Tetragonal YZrInAl from first principles

YZrInAl was derived from YScInAl (P4mm) by replacing Sc by Zr.

How was it computed?
Structure relaxed by r2SCAN in our DFT code. Relaxed separately: the hybrid HSE06 (our DFT code), PBEsol (our DFT code) and LDA (VASP).

Computing times, on virtual CPUs of a shared Intel Xeon server
Method | k-points | One run
r2SCAN (our DFT code) | 11×11×6 | 1.8 min on 1 CPU
r2SCAN (GPAW) | 11×11×6 | not given
PBEsol (our DFT code) | 11×11×6 | 70 s on 1 CPU
LDA (VASP) | 11×11×6 | not given
r2SCAN+SOC (VASP) | 11×11×6 | not given
r2SCAN+D3(BJ)-ATM (our DFT code) | 11×11×6 | 68 s on 1 CPU
MS-B86bl (VASP) | 11×11×6 | not given
HSE06 (our DFT code) | 9×9×5 | 97 s on 4 CPUs
One run is the wall time to compute the 4-atom cell from scratch, at fixed geometry with those k-points, plus any analysis of its bands, orbitals and charges, which differs between methods.

A machine-learned potential finds that this structure, once disturbed, distorts and gains at least 51 meV per atom. The Fermi velocity is from interpolated bands, which at times puts it 10 to 20% too low. HSE06 tends to make a metal's bands too wide and its moments too large, so a GGA is often nearer to measurement. The density of states is a broadened average over interpolated bands, and can be 20% or more from the value at the Fermi level itself.

Where are the atoms?
Tetragonal, P4mm (No. 99), with a = 3.706 Å, c = 6.643 Å
Al 1b (1/2, 1/2, 0.268)
Zr 1a (0, 0, 0.476)
Y 1a (0, 0, 0.992)
In 1b (1/2, 1/2, 0.715)

What does the calculation predict?
Formation energy (eV/atom): r2SCAN gives −0.399, HSE06 gives −0.384, PBEsol gives −0.365, LDA gives −0.390
Volume per atom (Å³): r2SCAN gives 22.81, HSE06 gives 22.72, PBEsol gives 22.10, LDA gives 21.50
Density of states at E_F (states/eV per atom): r2SCAN gives 0.73, HSE06 gives 0.63, PBEsol gives 0.78, LDA gives 0.74
Highest phonon at Γ (cm⁻¹): HSE06 gives 234, PBEsol gives 239
Mean Fermi velocity (10⁵ m/s): r2SCAN gives 3.4, HSE06 gives 3.8, PBEsol gives 3.2, LDA gives 3.3

It has no band gap in r2SCAN. It has none in HSE06 either. The machine-learned potential SevenNet-0 has no result, as it relaxes the crystal to another structure.

What is known of its stability?
At 0 K, PBEsol finds it unstable against strain.